Relaxed structures: AlB2N3

In AlB2N3, one N atom in 15 (4-fold site) was replaced by C, O or S. All runs used one cell of 30 atoms, in which the atoms and the lattice relaxed.

AlB2N3 (Imm2), relaxed in PBE (VASP):
{"group": "Imm2", "cell": {"a": 2.734, "b": 8.213, "c": 3.935}, "sites": [["Al", "2b", 0, 0.5, 0.9987], ["B", "4d", 0, 0.1707, 0.0054], ["N", "2a", 0, 0, 0.1884], ["N", "4d", 0, 0.3136, 0.276]]}

C substituting for N (4-fold site) in AlB2N3 (Imm2), 1 in 15, spin-polarized, relaxed in PBE (VASP):
30
Lattice="4.0673 4.1466 1.979 4.0673 -4.1466 1.979 5.423 0 -3.9578" pbc="T T T"
N 6.797 -1.57 -3.057
N 6.797 1.57 -3.057
B 9.492 -2.697 -1.975
Al 4.054 0 -1.992
Al 6.778 0 -1.998
B 9.492 2.697 -1.975
N 8.125 -2.579 -1.072
N 8.125 2.579 -1.072
N 5.414 0 -0.759
N 2.666 0 -0.749
N 8.14 0 -0.744
N 10.894 0 -0.732
B 2.704 -1.42 -0.017
B 5.415 -1.416 -0.028
B 8.128 -1.415 -0.021
B 10.865 -1.424 -0.011
B 2.704 1.42 -0.017
B 5.415 1.416 -0.028
B 8.128 1.415 -0.021
B 10.865 1.424 -0.011
N 6.769 -1.553 0.876
N 9.492 -1.554 0.873
N 4.067 -1.52 0.884
N 4.067 1.52 0.884
N 6.769 1.553 0.876
N 9.492 1.554 0.873
Al 6.802 0 1.921
Al 9.463 0 1.916
Al 4.085 0 1.986
C 8.136 0 3.303

O substituting for N (4-fold site) in AlB2N3 (Imm2), 1 in 15, relaxed in PBE (VASP):
30
Lattice="4.0653 4.1267 1.9744 4.0653 -4.1267 1.9744 5.4212 0 -3.9504" pbc="T T T"
Al 4.05 0 -1.983
Al 6.777 0 -1.982
B 9.484 -2.59 -1.936
B 9.484 2.59 -1.936
N 8.147 -2.575 -1.104
N 10.822 -2.577 -1.102
N 8.147 2.575 -1.104
N 10.822 2.577 -1.102
N 2.684 0 -0.73
N 5.414 0 -0.744
N 8.135 0 -0.734
N 10.871 0 -0.741
B 2.699 -1.401 -0.018
B 5.425 -1.401 -0.022
B 8.137 -1.402 -0.01
B 10.844 -1.398 -0.011
B 2.699 1.401 -0.018
B 5.425 1.401 -0.022
B 8.137 1.402 -0.01
B 10.844 1.398 -0.011
N 6.78 -1.552 0.882
N 4.061 -1.546 0.881
N 9.489 -1.549 0.884
N 4.061 1.546 0.881
N 9.489 1.549 0.884
N 6.78 1.552 0.882
Al 6.768 0 1.935
Al 9.506 0 1.938
Al 4.069 0 1.971
O 8.133 0 3.167

S substituting for N (4-fold site) in AlB2N3 (Imm2), 1 in 15, relaxed in PBE (VASP):
30
Lattice="4.1371 4.2194 1.9839 4.1371 -4.2194 1.9839 5.5184 0 -3.9726" pbc="T T T"
N 6.908 -1.611 -3.061
N 6.908 1.611 -3.061
Al 4.171 0 -1.982
Al 6.895 0 -1.986
B 9.659 -2.563 -1.911
Al 9.619 0 -1.947
B 9.659 2.563 -1.911
N 8.291 -2.599 -1.074
N 8.291 2.599 -1.074
N 2.775 0 -0.731
N 5.534 0 -0.732
N 8.251 0 -0.711
N 11.019 0 -0.708
B 2.761 -1.423 -0.02
B 5.504 -1.442 -0.024
B 8.261 -1.448 0.002
B 11.061 -1.443 -0.005
B 2.761 1.423 -0.02
B 5.504 1.442 -0.024
B 8.261 1.448 0.002
B 11.061 1.443 -0.005
N 6.891 -1.625 0.876
N 9.639 -1.623 0.875
N 4.131 -1.524 0.903
N 4.131 1.524 0.903
N 6.891 1.625 0.876
N 9.639 1.623 0.875
Al 9.894 0 1.747
Al 6.657 0 1.759
S 8.277 0 3.157
